Relaxed structures: Pt2PdNiSi4

A uniaxial stress strained Pt2PdNiSi4 along [001]. Positive strain is tensile. Indices refer to the conventional cell of the ordered crystal (Pm). The atoms and the rest of the lattice relaxed, so that the only stress is the imposed one.

Pt2PdNiSi4 (Pm), relaxed in PBE (VASP):
{"group": "Pm", "cell": {"a": 5.505, "b": 3.547, "c": 5.956, "beta": 90.25}, "sites": [["Ni", "1a", 0.0029, 0, 0.8041], ["Pd", "1b", 0.5008, 0.5, 0.3082], ["Pt", "1a", 0.5026, 0, 0.6966], ["Pt", "1b", 0.9981, 0.5, 0.184], ["Si", "1a", 0.1653, 0, 0.4312], ["Si", "1a", 0.6899, 0, 0.0743], ["Si", "1b", 0.309, 0.5, 0.9088], ["Si", "1b", 0.8315, 0.5, 0.5929]]}

Pt2PdNiSi4 (Pm), -1% uniaxial strain along [001], relaxed in PBE (VASP):
{"group": "Pm", "cell": {"a": 5.514, "b": 3.565, "c": 5.896, "beta": 90.24}, "sites": [["Ni", "1a", 0.0028, 0, 0.8046], ["Pd", "1b", 0.5006, 0.5, 0.3084], ["Pt", "1a", 0.5027, 0, 0.6961], ["Pt", "1b", 0.9977, 0.5, 0.1833], ["Si", "1a", 0.1647, 0, 0.4297], ["Si", "1a", 0.6897, 0, 0.076], ["Si", "1b", 0.3098, 0.5, 0.9074], ["Si", "1b", 0.832, 0.5, 0.5945]]}

Pt2PdNiSi4 (Pm), +1% uniaxial strain along [001], relaxed in PBE (VASP):
{"group": "Pm", "cell": {"a": 5.497, "b": 3.527, "c": 6.015, "beta": 90.27}, "sites": [["Ni", "1a", 0.0029, 0, 0.8034], ["Pd", "1b", 0.501, 0.5, 0.308], ["Pt", "1a", 0.5025, 0, 0.6972], ["Pt", "1b", 0.9985, 0.5, 0.1847], ["Si", "1a", 0.1659, 0, 0.4326], ["Si", "1a", 0.6902, 0, 0.0726], ["Si", "1b", 0.3081, 0.5, 0.9102], ["Si", "1b", 0.831, 0.5, 0.5913]]}

Pt2PdNiSi4 (Pm), +2% uniaxial strain along [001], relaxed in PBE (VASP):
{"group": "Pm", "cell": {"a": 5.492, "b": 3.507, "c": 6.075, "beta": 90.28}, "sites": [["Ni", "1a", 0.0028, 0, 0.8027], ["Pd", "1b", 0.5013, 0.5, 0.3077], ["Pt", "1a", 0.5023, 0, 0.6978], ["Pt", "1b", 0.9989, 0.5, 0.1854], ["Si", "1a", 0.1665, 0, 0.434], ["Si", "1a", 0.6906, 0, 0.0709], ["Si", "1b", 0.3072, 0.5, 0.9117], ["Si", "1b", 0.8305, 0.5, 0.5898]]}

Pt2PdNiSi4 (Pm), +2% uniaxial strain along [001], other dimensions held, relaxed in PBE (VASP):
{"group": "Pm", "cell": {"a": 5.505, "b": 3.547, "c": 6.075, "beta": 90.26}, "sites": [["Ni", "1a", 0.0019, 0, 0.8017], ["Pd", "1b", 0.5022, 0.5, 0.3078], ["Pt", "1a", 0.5012, 0, 0.6988], ["Pt", "1b", 0.9997, 0.5, 0.1856], ["Si", "1a", 0.1669, 0, 0.4325], ["Si", "1a", 0.6918, 0, 0.0723], ["Si", "1b", 0.3068, 0.5, 0.9103], ["Si", "1b", 0.8295, 0.5, 0.5909]]}
